Relaxed structures: InGaSeTe

The amount of Si in InGaSeTe was varied, by putting it in place of one Ga atom in cells of 32 and 16 atoms. In each cell the atoms and the lattice relaxed.

Si substituting for Ga in InGaSeTe (P-6m2), 12.5% Si, relaxed in PBE+D3(BJ) (GPAW):
{"group": "P3m1", "cell": {"a": 8.101, "c": 16.673}, "sites": [["Ga", "1a", 0, 0, 0.929], ["Ga", "3d", 0.5026, 0.0052, 0.9254], ["Ga", "3d", 0.5052, 0.0105, 0.0723], ["In", "1c", "2/3", "1/3", 0.4155], ["In", "1c", "2/3", "1/3", 0.5835], ["In", "3d", 0.1665, 0.333, 0.4162], ["In", "3d", 0.1665, 0.333, 0.5838], ["Se", "1a", 0, 0, 0.3391], ["Se", "1a", 0, 0, 0.6605], ["Se", "3d", 0.0008, 0.5004, 0.3389], ["Se", "3d", 0.5001, 0.0002, 0.6603], ["Si", "1a", 0, 0, 0.0775], ["Te", "1c", "2/3", "1/3", 0.1571], ["Te", "1c", "2/3", "1/3", 0.8445], ["Te", "3d", 0.1642, 0.3284, 0.1497], ["Te", "3d", 0.1654, 0.3309, 0.851]]}

Si substituting for Ga in InGaSeTe (P-6m2), 25% Si, relaxed in PBE+D3(BJ) (GPAW):
16
Lattice="4.0705 0 0 -2.0352 3.5251 0 0 0 32.9113" pbc="T T T"
Si 0 0 1.275
Te 0 2.35 2.404
Se 0 0 5.475
In 0 2.35 6.756
In 0 2.35 9.547
Se 0 0 10.805
Te 0 2.35 13.94
Ga 0 0 15.223
Ga 0 0 17.672
Te 0 2.35 18.953
Se 0 0 22.086
In 0 2.35 23.346
In 0 2.35 26.139
Se 0 0 27.414
Te 0 2.35 30.503
Ga 0 0 31.752
